Relaxed structures: HfSeTe

The amount of As in a sheet of HfSeTe was varied, by putting it in place of one Te atom in cells of 36, 21 and 12 atoms. In each cell the atoms and the in-plane lattice relaxed.

As substituting for Te in a sheet of HfSeTe, 8.33% As, relaxed in PBEsol (GPAW):
36
Lattice="0 13.1053 0 -11.3495 -6.5527 0 0 0 16.3792" pbc="T T F"
Te -11.336 -2.198 6.499
Te -7.58 -2.198 6.499
Te -3.79 -2.188 6.502
Te -9.458 1.1 6.502
Te -5.675 1.092 6.512
Te -1.873 1.087 6.499
Te -11.344 4.387 6.499
Te -7.571 4.387 6.499
Te -3.776 4.365 6.502
Te -5.694 7.64 6.499
Te -1.892 7.645 6.512
As -9.458 -5.461 6.76
Hf -11.264 -4.418 8.348
Hf -7.652 -4.418 8.348
Hf -9.458 5.56 8.348
Hf -9.458 -1.096 8.375
Hf -5.692 -1.111 8.371
Hf -1.888 -1.09 8.375
Hf -11.342 2.208 8.371
Hf -7.574 2.208 8.371
Hf -3.759 2.179 8.371
Hf -1.875 5.442 8.371
Hf -5.678 5.462 8.375
Hf -3.808 8.732 8.371
Se -5.701 -3.292 9.846
Se -7.567 0.012 9.85
Se -3.794 -0.006 9.85
Se -9.458 3.307 9.846
Se -5.664 3.271 9.85
Se -1.865 3.261 9.846
Se -3.773 6.546 9.85
Se 0 6.565 9.85
Se -1.902 9.823 9.85
Se -9.458 -3.232 9.894
Se -0.038 -0.022 9.894
Se -7.528 6.531 9.894

As substituting for Te in a sheet of HfSeTe, 14.3% As, relaxed in PBEsol (GPAW):
21
Lattice="9.4117 -3.2603 0 -1.8823 9.7809 0 0 0 16.3792" pbc="T T F"
Te 7.546 -2.178 6.486
Te 5.643 1.083 6.486
Te 0.005 4.345 6.486
Te 3.753 4.335 6.486
Te 7.528 4.353 6.486
Te 1.878 7.624 6.486
As 1.882 1.087 6.73
Hf 0.08 2.127 8.34
Hf 3.684 2.128 8.34
Hf 0.001 8.787 8.34
Hf 5.67 -1.08 8.374
Hf 7.529 2.174 8.385
Hf 5.641 5.411 8.374
Hf 1.865 5.45 8.374
Se 3.804 -0.022 9.888
Se 7.565 -0.011 9.85
Se 5.62 3.236 9.85
Se 1.881 3.305 9.888
Se 3.765 6.521 9.857
Se 7.491 6.497 9.888
Se -0.008 6.557 9.85

As substituting for Te in a sheet of HfSeTe, 25% As, relaxed in PBEsol (GPAW):
12
Lattice="7.4676 0 0 -3.7338 6.4671 0 0 0 16.3792" pbc="T T F"
Te 5.601 1.075 6.454
Te 0.003 4.313 6.454
Te 3.731 4.313 6.454
As 1.867 1.078 6.706
Hf 0.054 2.125 8.343
Hf 3.68 2.125 8.343
Hf -1.867 5.451 8.343
Hf 1.867 5.389 8.381
Se -1.867 3.234 9.828
Se 1.867 3.26 9.898
Se 0.023 6.454 9.898
Se 3.711 6.454 9.898
